Relaxed structures: Ti4CN3

In Ti4CN3, every Ti atom was replaced by V, Cr or Zr. Each began in the structure of Ti4CN3, and the atoms and the lattice relaxed within its symmetry.

Zr4CN3 (Pmmm), relaxed in PBEsol (Quantum ESPRESSO):
{"group": "Pmmm", "cell": {"a": 3.242, "b": 4.577, "c": 6.484}, "sites": [["C", "1e", 0, 0.5, 0], ["N", "1g", 0, 0.5, 0.5], ["N", "2s", 0.5, 0, 0.2533], ["Zr", "1a", 0, 0, 0], ["Zr", "1c", 0, 0, 0.5], ["Zr", "2t", 0.5, 0.5, 0.2476]]}

Zr4CN3 (Pmmm), held on the lattice of Ti4CN3, relaxed in PBEsol (Quantum ESPRESSO):
{"group": "Pmmm", "cell": {"a": 2.989, "b": 4.218, "c": 5.987}, "sites": [["C", "1e", 0, 0.5, 0], ["N", "1g", 0, 0.5, 0.5], ["N", "2s", 0.5, 0, 0.2518], ["Zr", "1a", 0, 0, 0], ["Zr", "1c", 0, 0, 0.5], ["Zr", "2t", 0.5, 0.5, 0.2499]]}
